Relaxed structures: CaPb2Te3

The Ca and Pb atoms of CaPb2Te3 were arranged in different patterns on the sites that they share. All patterns used one cell of 12 atoms with 6 of these sites, and the atoms and the lattice relaxed.

CaPb2Te3 (C2/c), relaxed in PBEsol (VASP):
{"group": "C2/c", "cell": {"a": 7.86, "b": 13.595, "c": 7.844, "beta": 109.53}, "sites": [["Ca", "4e", 0, 0.086, 0.75], ["Pb", "4e", 0, 0.2514, 0.25], ["Pb", "4e", 0, 0.4177, 0.75], ["Te", "4c", 0.25, 0.25, 0], ["Te", "8f", 0.2431, 0.0812, 0.4983]]}

CaPb2Te3 (C2/c), relaxed in r2SCAN (VASP):
{"group": "C2/c", "cell": {"a": 7.97, "b": 13.783, "c": 7.954, "beta": 109.51}, "sites": [["Ca", "4e", 0, 0.0858, 0.75], ["Pb", "4e", 0, 0.251, 0.25], ["Pb", "4e", 0, 0.4177, 0.75], ["Te", "4c", 0.25, 0.25, 0], ["Te", "8f", 0.243, 0.0812, 0.4987]]}

CaPb2Te3 (C2/m), relaxed in PBEsol (VASP):
{"group": "C2/m", "cell": {"a": 7.846, "b": 13.587, "c": 7.864, "beta": 109.42}, "sites": [["Ca", "4g", 0, 0.3329, 0], ["Pb", "2a", 0, 0, 0], ["Pb", "2d", 0, 0.5, 0.5], ["Pb", "4h", 0, 0.1657, 0.5], ["Te", "4i", 0.2435, 0.5, 0.2436], ["Te", "8j", 0.2494, 0.3312, 0.7546]]}

CaPb2Te3 (C2/m), relaxed in r2SCAN (VASP):
{"group": "C2/m", "cell": {"a": 7.956, "b": 13.778, "c": 7.973, "beta": 109.42}, "sites": [["Ca", "4g", 0, 0.333, 0], ["Pb", "2a", 0, 0, 0], ["Pb", "2d", 0, 0.5, 0.5], ["Pb", "4h", 0, 0.1659, 0.5], ["Te", "4i", 0.2433, 0.5, 0.2436], ["Te", "8j", 0.2494, 0.3311, 0.7548]]}
